Relaxed structures: In5PSb4

In In5PSb4, every In atom was replaced by Al or Ga. Each began in the structure of In5PSb4, and the atoms and the lattice relaxed within its symmetry.

Al5PSb4 (R3m), relaxed in r2SCAN+SOC (our DFT code):
{"group": "R3m", "cell": {"a": 4.269, "c": 52.38}, "sites": [["Al", "3a", 0, 0, 0.2023], ["Al", "3a", 0, 0, 0.3979], ["Al", "3a", 0, 0, 0.6046], ["Al", "3a", 0, 0, 0.8001], ["Al", "3a", 0, 0, 0.9957], ["P", "3a", 0, 0, 0.65], ["Sb", "3a", 0, 0, 0.0466], ["Sb", "3a", 0, 0, 0.2531], ["Sb", "3a", 0, 0, 0.4488], ["Sb", "3a", 0, 0, 0.851]]}

Al5PSb4 (R3m), relaxed in LDA (CP2K):
{"group": "R3m", "cell": {"a": 4.22, "c": 51.747}, "sites": [["Al", "3a", 0, 0, 0.2022], ["Al", "3a", 0, 0, 0.3979], ["Al", "3a", 0, 0, 0.6045], ["Al", "3a", 0, 0, 0.8], ["Al", "3a", 0, 0, 0.9957], ["P", "3a", 0, 0, 0.6501], ["Sb", "3a", 0, 0, 0.0467], ["Sb", "3a", 0, 0, 0.2531], ["Sb", "3a", 0, 0, 0.4488], ["Sb", "3a", 0, 0, 0.851]]}

Ga5PSb4 (R3m), relaxed in r2SCAN+SOC (our DFT code):
{"group": "R3m", "cell": {"a": 4.248, "c": 51.983}, "sites": [["Ga", "3a", 0, 0, 0.2022], ["Ga", "3a", 0, 0, 0.398], ["Ga", "3a", 0, 0, 0.6043], ["Ga", "3a", 0, 0, 0.8001], ["Ga", "3a", 0, 0, 0.9957], ["P", "3a", 0, 0, 0.6498], ["Sb", "3a", 0, 0, 0.0469], ["Sb", "3a", 0, 0, 0.253], ["Sb", "3a", 0, 0, 0.4489], ["Sb", "3a", 0, 0, 0.851]]}

Ga5PSb4 (R3m), relaxed in HSE06 (our DFT code):
{"group": "R3m", "cell": {"a": 4.253, "c": 52.047}, "sites": [["Ga", "3a", 0, 0, 0.0041], ["Ga", "3a", 0, 0, 0.1999], ["Ga", "3a", 0, 0, 0.3958], ["Ga", "3a", 0, 0, 0.6019], ["Ga", "3a", 0, 0, 0.7979], ["P", "3a", 0, 0, 0.3503], ["Sb", "3a", 0, 0, 0.149], ["Sb", "3a", 0, 0, 0.551], ["Sb", "3a", 0, 0, 0.747], ["Sb", "3a", 0, 0, 0.953]]}

Ga5PSb4 (R3m), held on the lattice of In5PSb4, relaxed in r2SCAN+SOC (our DFT code):
{"group": "R3m", "cell": {"a": 4.546, "c": 55.718}, "sites": [["Ga", "3a", 0, 0, 0.2023], ["Ga", "3a", 0, 0, 0.398], ["Ga", "3a", 0, 0, 0.6042], ["Ga", "3a", 0, 0, 0.8001], ["Ga", "3a", 0, 0, 0.9958], ["P", "3a", 0, 0, 0.6487], ["Sb", "3a", 0, 0, 0.0473], ["Sb", "3a", 0, 0, 0.2532], ["Sb", "3a", 0, 0, 0.4493], ["Sb", "3a", 0, 0, 0.8513]]}

Ga5PSb4 (R3m), held on the lattice of In5PSb4, relaxed in HSE06 (our DFT code):
{"group": "R3m", "cell": {"a": 4.541, "c": 55.643}, "sites": [["Ga", "3a", 0, 0, 0.0041], ["Ga", "3a", 0, 0, 0.1999], ["Ga", "3a", 0, 0, 0.3959], ["Ga", "3a", 0, 0, 0.6019], ["Ga", "3a", 0, 0, 0.7978], ["P", "3a", 0, 0, 0.3513], ["Sb", "3a", 0, 0, 0.1488], ["Sb", "3a", 0, 0, 0.5507], ["Sb", "3a", 0, 0, 0.7469], ["Sb", "3a", 0, 0, 0.9526]]}

Ga5PSb4 (R3m), held on the lattice of In5PSb4, relaxed in LDA (CP2K):
{"group": "R3m", "cell": {"a": 4.485, "c": 54.934}, "sites": [["Ga", "3a", 0, 0, 0.2022], ["Ga", "3a", 0, 0, 0.398], ["Ga", "3a", 0, 0, 0.6042], ["Ga", "3a", 0, 0, 0.8001], ["Ga", "3a", 0, 0, 0.9958], ["P", "3a", 0, 0, 0.6488], ["Sb", "3a", 0, 0, 0.0473], ["Sb", "3a", 0, 0, 0.2531], ["Sb", "3a", 0, 0, 0.4492], ["Sb", "3a", 0, 0, 0.8512]]}
